Relaxed structures: InP

Films of InP with (10-10) faces were cut to different thicknesses. Each has the bulk's composition, and bare surfaces. The in-plane lattice was held at the bulk's, and all atoms relaxed.

The (10-10) surface of InP (P63/mmc), 6.7 Å film, relaxed in PBE (VASP):
8
Lattice="3.884 0 0 0 6.6163 0 0 0 18.602" pbc="T T F"
P 0 1.654 6.519
In 1.942 0.146 7.728
In 1.942 3.163 7.728
P 0 4.962 8.458
P 1.942 1.654 10.144
In 0 3.454 10.874
In 0 6.471 10.874
P 1.942 4.962 12.083

The (10-10) surface of InP (P63/mmc), 10.1 Å film, relaxed in PBE (VASP):
12
Lattice="3.884 0 0 0 6.6163 0 0 0 21.9631" pbc="T T F"
P 0 1.654 6.45
In 1.942 0.12 7.665
In 1.942 3.189 7.665
P 0 4.962 8.565
P 1.942 1.654 9.997
In 0 0 10.982
In 0 3.308 10.982
P 1.942 4.962 11.966
P 0 1.654 13.398
In 1.942 3.428 14.298
In 1.942 6.497 14.298
P 0 4.962 15.513

The (10-10) surface of InP (P63/mmc), 13.4 Å film, relaxed in PBE (VASP):
16
Lattice="3.884 0 0 0 6.6163 0 0 0 25.3243" pbc="T T F"
P 0 1.654 6.434
In 1.942 0.127 7.666
In 1.942 3.181 7.666
P 0 4.962 8.565
P 1.942 1.654 9.976
In 0 3.327 10.967
In 0 6.598 10.967
P 1.942 4.962 12.057
P 0 1.654 13.268
In 1.942 0.019 14.357
In 1.942 3.289 14.357
P 0 4.962 15.348
P 1.942 1.654 16.759
In 0 3.435 17.658
In 0 6.489 17.658
P 1.942 4.962 18.89
